Trigonal Hf6ZrC7 from first principles

The starting structure is that of HfC (Fm-3m), with 1/7 of the Hf replaced by Zr in one ordered arrangement.

Method
The geometry is from PBE (VASP, 520 eV cutoff) under symmetry constraints. Values from the machine-learned potential PET-MAD-S 1.6 follow a separate relaxation.

Computing times, on virtual CPUs of a shared server
Method | k-points | One run
PBE (VASP) | 10×10×10 | 4.3 min on 6 CPUs
r2SCAN+rVV10 (VASP) | 10×10×10 | 12 min on 16 CPUs
PET-MAD-S 1.6 | n/a | under 1 s on 1 CPU
One run is the wall time to compute the 14-atom cell from scratch, at fixed geometry with those k-points, plus any analysis of its bands, orbitals and charges, which differs between methods.

The density of states is a broadened average over interpolated bands, and can be 20% or more from the value at the Fermi level itself. The formation energy's elemental references include diamond-cubic C.

Structure
The crystal is trigonal (R-3m). Its primitive cell in fractional coordinates:
a, b, c = 3.293, 3.293, 18.913 Å; α, β, γ = 94.99°, 94.99°, 60°
C 0.5717 0.5717 0.7152
C 0.8577 0.8577 0.573
C 0.1423 0.1423 0.427
C 0.4283 0.4283 0.2848
C 0.7141 0.7141 0.1424
C 0 0 0
C 0.2859 0.2859 0.8576
Zr 0.5 0.5 0.5
Hf 0.9288 0.9288 0.7863
Hf 0.2146 0.2146 0.6439
Hf 0.7854 0.7854 0.3561
Hf 0.0712 0.0712 0.2137
Hf 0.3571 0.3571 0.0712
Hf 0.6429 0.6429 0.9288

Properties
Property | PBE | PET-MAD-S 1.6
Formation energy (eV/atom) | −1.000 | −1.113
Bulk modulus (GPa) | n/a | 217
Density of states within 0.4 eV of E_F (states/eV per atom) | 0.15 | n/a

Stability
At 0 K, PET-MAD-S 1.6 finds no imaginary vibration in a supercell of 56 atoms.